Trigonal Sc2In2Y3N7 from first principles

Sc2In2Y3N7 was derived from Sc2In2Al3N7 (R3m; itself made from ScN by substitution) by replacing Al by Y.

Method
The geometry is from r2SCAN (500 eV cutoff) under symmetry constraints. Single-point runs followed with the hybrid HSE06.

Computing times, on virtual CPUs of a shared AMD EPYC server
Method | k-points | One run
r2SCAN | 9×9×9 | 3.8 min on 1 CPU
r2SCAN+D3(BJ)-ATM | 9×9×9 | 2.1 min on 1 CPU
revPBE0 | 5×5×5 | 65 s on 4 CPUs
HSE06 | 5×5×5 | 68 s on 4 CPUs
One run is the wall time to compute the 14-atom cell from scratch, at fixed geometry with those k-points, plus any analysis of its bands, orbitals and charges, which differs between methods. Semilocal runs correct the energies, forces and stresses of HSE06 for a coarse k-mesh, and a single run's time leaves them out.

For the thermal conductivity, force constants were fitted to randomly displaced supercells, with k-meshes of their own, for the phonons' Boltzmann equation with three-phonon, four-phonon and isotope scattering. The crystal is perfect, ordered and at its 0 K volume, and conduction and scattering by electrons are left out. With r2SCAN or PBEsol, half of about 90 measured crystals came within a fifth and nine in ten within a factor of 2, not counting the softest and most anharmonic, for which no value is given. Heat that tunnels between modes is added, by Wigner's formula. A random alloy can conduct several times less than an ordered one, and tens of times less if its masses differ widely. A learned potential lacks long-range dipole forces, and is typically 10 to 25% from DFT. The HSE06 k-mesh is coarse, which can put its gap about 0.05 eV off.

Structure
Trigonal, R3m (No. 160, hexagonal axes), with a = 3.356 Å, c = 56.446 Å
N 3a (0, 0, 0.6423), 3a (0, 0, 0.9314), 3a (0, 0, 0.2173), 3a (0, 0, 0.5008), 3a (0, 0, 0.7844), 3a (0, 0, 0.0704), 3a (0, 0, 0.3541)
Y 3a (0, 0, 0.8595), 3a (0, 0, 0.1418), 3a (0, 0, 0.7126)
Sc 3a (0, 0, 0.9979), 3a (0, 0, 0.2862)
In 3a (0, 0, 0.5741), 3a (0, 0, 0.4272)

Properties
Property | Method and value
Band gap (eV) | r2SCAN gives 1.29, HSE06 gives 1.91
Formation energy (eV/atom) | r2SCAN gives −1.416
Volume per atom (Å³) | r2SCAN gives 13.11
Mean lattice thermal conductivity at 300 K (W/(m K)) | r2SCAN gives 8.28

In r2SCAN the gap is indirect; the valence edge is mainly N p; the conduction edge is mainly Sc d and Y d. revPBE0 typically makes a semiconductor's gap 0.6 eV too wide. The hybrid revPBE0 in a DFT program disagrees on the band gap, giving 2.62 eV. The machine-learned potential PET-OMat-S disagrees on the mean lattice thermal conductivity at 300 K, giving 5.65 W/(m K).

Stability
At 0 K, r2SCAN finds no imaginary vibration at the zone centre.